Relaxed structures: InGaN2

In InGaN2, one Ga atom in 9 (site 2 of 3) was replaced by Si, Fe or Ge. All runs used one cell of 36 atoms, in which the atoms and the lattice relaxed.

Si substituting for Ga (site 2 of 3) in InGaN2 (P3m1), 1 in 9, relaxed in PBE (VASP):
{"group": "P31m", "cell": {"a": 5.862, "c": 16.712}, "sites": [["Ga", "2b", "1/3", "2/3", 0.5069], ["Ga", "3c", 0, 0.3266, 0.6619], ["Ga", "3c", 0, 0.3353, 0.9947], ["In", "1a", 0, 0, 0.1604], ["In", "1a", 0, 0, 0.8316], ["In", "2b", "1/3", "2/3", 0.1629], ["In", "2b", "1/3", "2/3", 0.8271], ["In", "3c", 0, 0.3306, 0.3422], ["N", "1a", 0, 0, 0.0291], ["N", "1a", 0, 0, 0.4021], ["N", "1a", 0, 0, 0.6993], ["N", "2b", "1/3", "2/3", 0.031], ["N", "2b", "1/3", "2/3", 0.3924], ["N", "2b", "1/3", "2/3", 0.6921], ["N", "3c", 0, 0.3, 0.5415], ["N", "3c", 0, 0.3307, 0.214], ["N", "3c", 0, 0.3363, 0.8775], ["Si", "1a", 0, 0, 0.5069]]}

Fe substituting for Ga (site 2 of 3) in InGaN2 (P3m1), 1 in 9, spin-polarized, relaxed in PBE (VASP):
{"group": "P31m", "cell": {"a": 5.891, "c": 16.673}, "sites": [["Fe", "1a", 0, 0, 0.5099], ["Ga", "2b", "1/3", "2/3", 0.5078], ["Ga", "3c", 0, 0.3333, 0.9947], ["Ga", "3c", 0, 0.3339, 0.661], ["In", "1a", 0, 0, 0.162], ["In", "1a", 0, 0, 0.8286], ["In", "2b", "1/3", "2/3", 0.1624], ["In", "2b", "1/3", "2/3", 0.8289], ["In", "3c", 0, 0.3327, 0.3423], ["N", "1a", 0, 0, 0.0303], ["N", "1a", 0, 0, 0.3944], ["N", "1a", 0, 0, 0.6966], ["N", "2b", "1/3", "2/3", 0.0305], ["N", "2b", "1/3", "2/3", 0.3909], ["N", "2b", "1/3", "2/3", 0.697], ["N", "3c", 0, 0.3329, 0.2123], ["N", "3c", 0, 0.3333, 0.8779], ["N", "3c", 0, 0.3365, 0.543]]}

Ge substituting for Ga (site 2 of 3) in InGaN2 (P3m1), 1 in 9, relaxed in PBE (VASP):
{"group": "P31m", "cell": {"a": 5.885, "c": 16.761}, "sites": [["Ga", "2b", "1/3", "2/3", 0.5066], ["Ga", "3c", 0, 0.3308, 0.6636], ["Ga", "3c", 0, 0.3341, 0.9948], ["Ge", "1a", 0, 0, 0.5074], ["In", "1a", 0, 0, 0.1607], ["In", "1a", 0, 0, 0.8309], ["In", "2b", "1/3", "2/3", 0.1617], ["In", "2b", "1/3", "2/3", 0.8292], ["In", "3c", 0, 0.3343, 0.3406], ["N", "1a", 0, 0, 0.0295], ["N", "1a", 0, 0, 0.3956], ["N", "1a", 0, 0, 0.698], ["N", "2b", "1/3", "2/3", 0.0303], ["N", "2b", "1/3", "2/3", 0.3918], ["N", "2b", "1/3", "2/3", 0.6953], ["N", "3c", 0, 0.3203, 0.5434], ["N", "3c", 0, 0.3321, 0.2125], ["N", "3c", 0, 0.3345, 0.8778]]}
